Relaxed structures: Fe3Ge

In Fe3Ge, a fraction x of the Fe atoms was replaced by Mo. Every composition used one cell of 8 atoms with 6 of these sites, and the atoms and the lattice relaxed.

Fe5MoGe2 (P-4m2), spin-polarized, relaxed in PBEsol:
{"group": "P-4m2", "cell": {"a": 4.584, "c": 4.594}, "sites": [["Fe", "1d", 0, 0, 0.5], ["Fe", "4k", 0.2502, 0.5, 0.7605], ["Ge", "2g", 0, 0.5, 0.2754], ["Mo", "1a", 0, 0, 0]]}

Fe5MoGe2 (P-4m2), spin-polarized, relaxed in HSE06:
{"group": "P-4m2", "cell": {"a": 4.711, "c": 4.922}, "sites": [["Fe", "1d", 0, 0, 0.5], ["Fe", "4k", 0.2484, 0.5, 0.7244], ["Ge", "2g", 0, 0.5, 0.2214], ["Mo", "1a", 0, 0, 0]]}

Fe3Mo3Ge2 (R32), spin-polarized, relaxed in PBEsol:
{"group": "R32", "cell": {"a": 6.673, "c": 8.135}, "sites": [["Fe", "9e", 0, 0.2575, 0.5], ["Ge", "6c", 0, 0, 0.2687], ["Mo", "9d", 0, 0.7593, 0]]}

Fe3Mo3Ge2 (R32), spin-polarized, relaxed in HSE06 (doubtful):
{"group": "R32", "cell": {"a": 6.833, "c": 8.496}, "sites": [["Fe", "9e", 0, 0.2476, 0.5], ["Ge", "6c", 0, 0, 0.255], ["Mo", "9d", 0, 0.7577, 0]]}

FeMo5Ge2 (P-4m2), spin-polarized, relaxed in PBEsol:
{"group": "P-4m2", "cell": {"a": 4.868, "c": 4.829}, "sites": [["Fe", "1b", 0.5, 0.5, 0], ["Ge", "2g", 0, 0.5, 0.2385], ["Mo", "1c", 0.5, 0.5, 0.5], ["Mo", "4j", 0, 0.2523, 0.7448]]}

FeMo5Ge2 (P-4m2), spin-polarized, relaxed in HSE06:
{"group": "P-4m2", "cell": {"a": 4.886, "c": 4.895}, "sites": [["Fe", "1b", 0.5, 0.5, 0], ["Ge", "2g", 0, 0.5, 0.2416], ["Mo", "1c", 0.5, 0.5, 0.5], ["Mo", "4j", 0, 0.2518, 0.7449]]}
